Relaxed structures: Sr3Hg2

Films of Sr3Hg2 with (100) faces were cut to different thicknesses. Each has the bulk's composition, and bare surfaces. The in-plane lattice was held at the bulk's, and all atoms relaxed.

Sr3Hg2 (P4/mbm), relaxed in PBE:
{"group": "P4/mbm", "cell": {"a": 9.112, "c": 4.492}, "sites": [["Hg", "4g", 0.1423, 0.3577, 0], ["Sr", "2a", 0, 0, 0], ["Sr", "4h", 0.1541, 0.6541, 0.5]]}

The (100) surface of Sr3Hg2 (P4/mbm), 4.6 Å film, relaxed in PBE:
5
Lattice="9.1125 0 0 0 4.4923 0 0 0 15.8081" pbc="T T F"
Sr 7.928 2.246 6.322
Hg 1.387 0 7.028
Sr 4.556 0 7.904
Hg 7.726 0 8.78
Sr 1.185 2.246 9.486

The (100) surface of Sr3Hg2 (P4/mbm), 9.1 Å film, relaxed in PBE:
10
Lattice="9.1125 0 0 0 4.4923 0 0 0 20.3644" pbc="T T F"
Sr 7.92 2.246 6.536
Hg 1.267 0 6.988
Sr 4.462 0 7.783
Hg 7.74 0 9.092
Sr 1.392 2.246 9.531
Sr 5.948 2.246 10.833
Hg 3.184 0 11.272
Sr 9.018 0 12.581
Hg 5.823 0 13.376
Sr 3.364 2.246 13.828

The (100) surface of Sr3Hg2 (P4/mbm), 13.7 Å film, relaxed in PBE:
15
Lattice="9.1125 0 0 0 4.4923 0 0 0 24.9206" pbc="T T F"
Sr 8.061 2.246 6.604
Hg 1.446 0 6.918
Sr 4.638 0 7.765
Hg 7.825 0 9.166
Sr 1.583 2.246 9.457
Sr 5.951 2.246 10.977
Hg 3.345 0 11.24
Sr 0 0 12.46
Hg 5.767 0 13.681
Sr 3.162 2.246 13.944
Sr 7.529 2.246 15.464
Hg 1.288 0 15.755
Sr 4.474 0 17.156
Hg 7.667 0 18.003
Sr 1.051 2.246 18.317
